Relaxed structures: Cu4ICl3

In strained Cu4ICl3, one I atom in 4 was replaced by S, Se or Te. All runs used one cell of 32 atoms, in which the atoms and the lattice normal to the strained plane relaxed.

Cu4ICl3 (R3m), under -1% of biaxial strain in the (111) plane (on the ordered crystal's own axes), relaxed in PBEsol (VASP):
{"group": "R3m", "cell": {"a": 7.671, "c": 9.526}, "sites": [["Cl", "9b", 0, 0.5, 0.5014], ["Cu", "3a", 0, 0, 0.7677], ["Cu", "9b", 0.0258, 0.5129, 0.7423], ["I", "3a", 0, 0, 0.5012]]}

S substituting for I in Cu4ICl3 (R3m), under -1% of biaxial strain in the (111) plane (on the ordered crystal's own axes), 1 in 4, relaxed in PBEsol (VASP):
{"group": "R3m", "cell": {"a": 15.342, "c": 9.367}, "sites": [["Cl", "9b", 0.0833, 0.1667, 0.4222], ["Cl", "9b", 0.1628, 0.0814, 0.0812], ["Cl", "18c", 0.0019, 0.2481, 0.7478], ["Cu", "3a", 0, 0, 0.9796], ["Cu", "9b", 0.0003, 0.5001, 0.0216], ["Cu", "9b", 0.0764, 0.1529, 0.6738], ["Cu", "9b", 0.1527, 0.0763, 0.3262], ["Cu", "18c", 0.0903, 0.4093, 0.66], ["I", "9b", 0.0001, 0.5001, 0.7497], ["S", "3a", 0, 0, 0.7498]]}

Se substituting for I in Cu4ICl3 (R3m), under -1% of biaxial strain in the (111) plane (on the ordered crystal's own axes), 1 in 4, relaxed in PBEsol (VASP):
{"group": "R3m", "cell": {"a": 15.342, "c": 9.432}, "sites": [["Cl", "9b", 0.0836, 0.1671, 0.1701], ["Cl", "9b", 0.1644, 0.0822, 0.8332], ["Cl", "18c", 0.0013, 0.2494, 0.4991], ["Cu", "3a", 0, 0, 0.7421], ["Cu", "9b", 0.0809, 0.1617, 0.4188], ["Cu", "9b", 0.1528, 0.0764, 0.0764], ["Cu", "9b", 0.1668, 0.3336, 0.1033], ["Cu", "18c", 0.0903, 0.4101, 0.4094], ["I", "9b", 0.1667, 0.3334, 0.8337], ["Se", "3a", 0, 0, 0.5002]]}

Te substituting for I in Cu4ICl3 (R3m), under -1% of biaxial strain in the (111) plane (on the ordered crystal's own axes), 1 in 4, relaxed in PBEsol (VASP):
{"group": "R3m", "cell": {"a": 15.342, "c": 9.534}, "sites": [["Cl", "9b", 0.0842, 0.1684, 0.167], ["Cl", "9b", 0.1665, 0.0833, 0.837], ["Cl", "18c", 0.0009, 0.2518, 0.5007], ["Cu", "3a", 0, 0, 0.757], ["Cu", "9b", 0.0863, 0.1725, 0.4122], ["Cu", "9b", 0.153, 0.0765, 0.0777], ["Cu", "9b", 0.1676, 0.3352, 0.1014], ["Cu", "18c", 0.0909, 0.4117, 0.408], ["I", "9b", 0.1667, 0.3335, 0.8348], ["Te", "3a", 0, 0, 0.5009]]}
